Relaxed structures: In3GaAs2Sb2

In In3GaAs2Sb2, a fraction x of the In atoms was replaced by Al. Every composition used one cell of 8 atoms with 3 of these sites, and the atoms and the lattice relaxed.

Al3GaAs2Sb2 (Pmm2), relaxed in PBEsol (VASP):
{"group": "Pmm2", "cell": {"a": 4.187, "b": 8.375, "c": 5.91}, "sites": [["Al", "1b", 0, 0.5, 0.7292], ["Al", "2h", 0.5, 0.249, 0.2693], ["As", "1c", 0.5, 0, 0.5012], ["As", "1d", 0.5, 0.5, 0.4983], ["Ga", "1a", 0, 0, 0.7341], ["Sb", "2g", 0, 0.2499, 0.9993]]}
